Relaxed structures: Sn6SiO8

In Sn6SiO8, every Sn atom was replaced by Mg or Ge. Each began in the structure of Sn6SiO8, and the atoms and the lattice relaxed within its symmetry.

Mg6SiO8 (P63mc), unstable to distortion according to a learned potential, relaxed in PBE (GPAW):
{"group": "P6_3mc", "cell": {"a": 6.875, "c": 10.871}, "sites": [["Mg", "6c", 0.0449, 0.5225, 0.8534], ["Mg", "6c", 0.195, 0.39, 0.0744], ["O", "2b", "1/3", "2/3", 0.1961], ["O", "2b", "1/3", "2/3", 0.7446], ["O", "6c", 0.0669, 0.5335, 0.5516], ["O", "6c", 0.1659, 0.3318, 0.9026], ["Si", "2b", "1/3", "2/3", 0.5961]]}

Ge6SiO8 (P63mc), held on the lattice of Sn6SiO8, relaxed in PBE (GPAW):
{"group": "P6_3mc", "cell": {"a": 7.412, "c": 12.055}, "sites": [["Ge", "6c", 0.0362, 0.5181, 0.8606], ["Ge", "6c", 0.1853, 0.3706, 0.0827], ["O", "2b", "1/3", "2/3", 0.114], ["O", "2b", "1/3", "2/3", 0.7346], ["O", "6c", 0.0844, 0.5422, 0.5472], ["O", "6c", 0.204, 0.4079, 0.9227], ["Si", "2b", "1/3", "2/3", 0.5947]]}
